Relaxed structures: Ga3NO3

A uniaxial stress strained Ga3NO3 along [11-20]. Positive strain is tensile. Indices refer to the conventional cell of the ordered crystal (R-3m). On the cubic axes of the simpler crystal in which N and O aren't told apart, [11-20] is of the type <110>. The atoms and the rest of the lattice relaxed, so that the only stress is the imposed one.

Ga3NO3 (R-3m), relaxed in PBE (VASP):
{"group": "R-3m", "cell": {"a": 5.927, "c": 14.774}, "sites": [["Ga", "3b", 0, 0, 0.5], ["Ga", "6c", 0, 0, 0.138], ["Ga", "9e", 0, 0.5, 0], ["N", "6c", 0, 0, 0.2681], ["O", "18h", 0.0133, 0.5066, 0.2468]]}

Ga3NO3 (R-3m), -1% uniaxial strain along [11-20], relaxed in PBE (VASP):
{"group": "C2/m", "cell": {"a": 10.302, "b": 5.868, "c": 5.997, "beta": 124.64}, "sites": [["Ga", "2b", 0, 0.5, 0], ["Ga", "2d", 0, 0.5, 0.5], ["Ga", "4e", 0.25, 0.25, 0], ["Ga", "4i", 0.1386, 0, 0.4146], ["N", "4i", 0.2312, 0.5, 0.1959], ["O", "4i", 0.2395, 0.5, 0.7392], ["O", "8j", 0.0006, 0.2594, 0.741]]}

Ga3NO3 (R-3m), +1% uniaxial strain along [11-20], relaxed in PBE (VASP):
{"group": "C2/m", "cell": {"a": 10.23, "b": 5.986, "c": 5.997, "beta": 124.95}, "sites": [["Ga", "2b", 0, 0.5, 0], ["Ga", "2d", 0, 0.5, 0.5], ["Ga", "4e", 0.25, 0.25, 0], ["Ga", "4i", 0.1373, 0, 0.4133], ["N", "4i", 0.2326, 0.5, 0.1955], ["O", "4i", 0.2409, 0.5, 0.7418], ["O", "8j", 0.0002, 0.2605, 0.26]]}

Ga3NO3 (R-3m), +2% uniaxial strain along [11-20], relaxed in PBE (VASP):
{"group": "C2/m", "cell": {"a": 10.194, "b": 6.046, "c": 5.997, "beta": 125.1}, "sites": [["Ga", "2b", 0, 0.5, 0], ["Ga", "2d", 0, 0.5, 0.5], ["Ga", "4e", 0.25, 0.25, 0], ["Ga", "4i", 0.1367, 0, 0.4127], ["N", "4i", 0.2333, 0.5, 0.1954], ["O", "4i", 0.2415, 0.5, 0.7429], ["O", "8j", 0.0006, 0.261, 0.2604]]}

Ga3NO3 (R-3m), +2% uniaxial strain along [11-20], other dimensions held, relaxed in PBE (VASP):
{"group": "C2/m", "cell": {"a": 10.266, "b": 6.046, "c": 5.997, "beta": 124.79}, "sites": [["Ga", "2b", 0, 0.5, 0], ["Ga", "2d", 0, 0.5, 0.5], ["Ga", "4e", 0.25, 0.25, 0], ["Ga", "4i", 0.1369, 0, 0.413], ["N", "4i", 0.2324, 0.5, 0.1948], ["O", "4i", 0.2405, 0.5, 0.7412], ["O", "8j", 0.0001, 0.2604, 0.2599]]}
